Relaxed structures: Co3GaSnS2

In Co3GaSnS2, every Ga atom was replaced by Al or In. Each began in the structure of Co3GaSnS2, and the atoms and the lattice relaxed within its symmetry.

Co3InSnS2 (R-3m), relaxed in PBEsol (VASP):
{"group": "R-3m", "cell": {"a": 5.216, "c": 13.396}, "sites": [["Co", "9e", 0, 0.5, 0], ["In", "3b", 0, 0, 0.5], ["S", "6c", 0, 0, 0.2202], ["Sn", "3a", 0, 0, 0]]}
